Relaxed structures: Mg4ScSe5

Films of Mg4ScSe5 with (100) faces were cut to different thicknesses. Each has the bulk's composition, and bare surfaces. Indices refer to the conventional cell of the ordered crystal (I4/mmm). On the cubic axes of the simpler crystal in which Mg and Sc aren't told apart, (100) is of the type {110}. The in-plane lattice was held at the bulk's, and all atoms relaxed.

The (100) surface of Mg4ScSe5 (I4/mmm), 3.8 Å film, relaxed in r2SCAN:
20
Lattice="3.8577 0 0 0 27.6316 0 0 0 14.9176" pbc="T T F"
Se 1.929 0 6.242
Se 1.929 5.513 6.331
Se 1.929 11.108 6.329
Se 1.929 16.524 6.329
Se 1.929 22.119 6.331
Mg 1.929 2.848 6.976
Mg 1.929 8.258 6.978
Sc 1.929 13.816 6.973
Mg 1.929 19.373 6.978
Mg 1.929 24.784 6.976
Sc 0 0 7.945
Mg 0 5.558 7.94
Mg 0 10.968 7.941
Mg 0 16.664 7.941
Mg 0 22.074 7.94
Se 0 2.708 8.588
Se 0 8.303 8.586
Se 0 19.328 8.586
Se 0 24.924 8.588
Se 0 13.816 8.676

The (100) surface of Mg4ScSe5 (I4/mmm), 3.8 Å film, relaxed in PBEsol:
20
Lattice="3.8351 0 0 0 27.488 0 0 0 14.9176" pbc="T T F"
Se 1.918 0 6.11
Se 1.918 11.227 6.282
Se 1.918 16.261 6.282
Se 1.918 5.419 6.394
Se 1.918 22.069 6.394
Mg 1.918 8.173 6.884
Mg 1.918 19.315 6.884
Mg 1.918 2.794 6.993
Mg 1.918 24.694 6.993
Sc 1.918 13.744 7.106
Sc 0 0 7.812
Mg 0 10.95 7.925
Mg 0 16.538 7.925
Mg 0 5.571 8.034
Mg 0 21.917 8.034
Se 0 8.325 8.523
Se 0 19.163 8.523
Se 0 2.517 8.635
Se 0 24.971 8.635
Se 0 13.744 8.808

The (100) surface of Mg4ScSe5 (I4/mmm), 5.8 Å film, relaxed in r2SCAN:
30
Lattice="3.8577 0 0 0 27.6316 0 0 0 16.8351" pbc="T T F"
Se 1.929 0 6.494
Se 1.929 5.61 6.464
Se 1.929 11.116 6.454
Se 1.929 16.515 6.454
Se 1.929 22.021 6.464
Mg 1.929 2.952 6.626
Mg 1.929 24.679 6.626
Mg 1.929 8.309 6.654
Sc 1.929 13.816 6.692
Mg 1.929 19.322 6.654
Sc 0 0 8.418
Se 0 2.763 8.418
Mg 0 5.612 8.418
Se 0 8.364 8.418
Mg 0 11.065 8.418
Se 0 13.816 8.418
Mg 0 16.566 8.418
Se 0 19.268 8.418
Mg 0 22.02 8.418
Se 0 24.868 8.418
Sc 1.929 13.816 10.143
Mg 1.929 2.952 10.21
Mg 1.929 8.309 10.181
Mg 1.929 19.322 10.181
Mg 1.929 24.679 10.21
Se 1.929 0 10.341
Se 1.929 5.61 10.371
Se 1.929 11.116 10.382
Se 1.929 16.515 10.382
Se 1.929 22.021 10.371

The (100) surface of Mg4ScSe5 (I4/mmm), 5.8 Å film, relaxed in PBEsol:
30
Lattice="3.8351 0 0 0 27.488 0 0 0 16.8351" pbc="T T F"
Se 1.918 0 6.501
Se 1.918 5.559 6.463
Se 1.918 11.089 6.454
Se 1.918 16.399 6.454
Se 1.918 21.929 6.463
Mg 1.918 2.903 6.619
Mg 1.918 8.257 6.636
Mg 1.918 19.231 6.636
Mg 1.918 24.584 6.619
Sc 1.918 13.744 6.709
Sc 0 0 8.418
Se 0 2.731 8.418
Mg 0 5.563 8.418
Se 0 8.321 8.418
Mg 0 11.013 8.418
Se 0 13.744 8.418
Mg 0 16.475 8.418
Se 0 19.167 8.418
Mg 0 21.925 8.418
Se 0 24.757 8.418
Sc 1.918 13.744 10.126
Mg 1.918 2.903 10.216
Mg 1.918 8.257 10.199
Mg 1.918 19.231 10.199
Mg 1.918 24.584 10.216
Se 1.918 0 10.334
Se 1.918 5.559 10.372
Se 1.918 11.089 10.381
Se 1.918 16.399 10.381
Se 1.918 21.929 10.372
